Sn3PtS8 (P-3m1)

Sn3PtS8 was derived from Sn3PtSe8 (P-3m1; itself made from SnSe2 by substitution) by replacing Se by S.

How was it computed?
rVV10: plane-wave DFT (our DFT code), gave the structure
HSEsol: hybrid DFT (VASP), at the rVV10 geometry
SCAN: meta-GGA DFT (VASP), at the rVV10 geometry

Computing times, on virtual CPUs of a shared Intel Xeon (Granite Rapids) server
Method | k-points | One run
rVV10 (our DFT code) | 8×8×1 | 54 s on 1 CPU
SCAN (VASP) | 8×8×1 | not given
HSEsol (VASP) | 4×4×1 | not given
One run is the wall time to compute the 12-atom cell from scratch, at fixed geometry with those k-points, plus any analysis of its bands, orbitals and charges, which differs between methods.

The HSEsol k-mesh misses a band edge, which was reached by a step of 0.15 eV along the rVV10 bands. Spin-orbit coupling is left out of the properties listed below, though the crystal holds Pt. The formation energy's elemental references include the S8 molecule. The geometry comes from the rVV10 functional, which tends to make lattice constants too large, by up to about 3%.

Where are the atoms?
The crystal is trigonal (P-3m1). Its primitive cell in extended XYZ format, in Å:
12
Lattice="1.8544 -3.212 0 1.8544 3.212 0 0 0 22.5609" pbc="T T T"
S 1.854 1.071 21.061
S 1.854 -1.071 18.176
S 1.854 1.071 4.385
S 1.854 -1.071 1.5
S 1.854 1.071 10.082
S 1.854 -1.071 7.387
S 1.854 1.071 15.174
S 1.854 -1.071 12.479
Sn 0 0 16.675
Sn 0 0 0
Sn 0 0 5.886
Pt 0 0 11.28

What does the calculation predict?
Property | Method and value
Band gap (eV) | rVV10 gives 0.57, HSEsol gives 1.32, SCAN gives 0.81
Formation energy (eV/atom) | rVV10 gives −0.484
Volume per atom (Å³) | rVV10 gives 22.40
Bulk modulus (GPa) | rVV10 gives 41

In rVV10 the gap is indirect; the valence edge is mainly S p; the conduction edge is mainly S p and Sn s. Local-orbital LDA in the program SIESTA disagrees on the volume per atom, giving 20.24 Å³.

What is known of its stability?
At 0 K, rVV10 finds no imaginary vibration at the zone centre.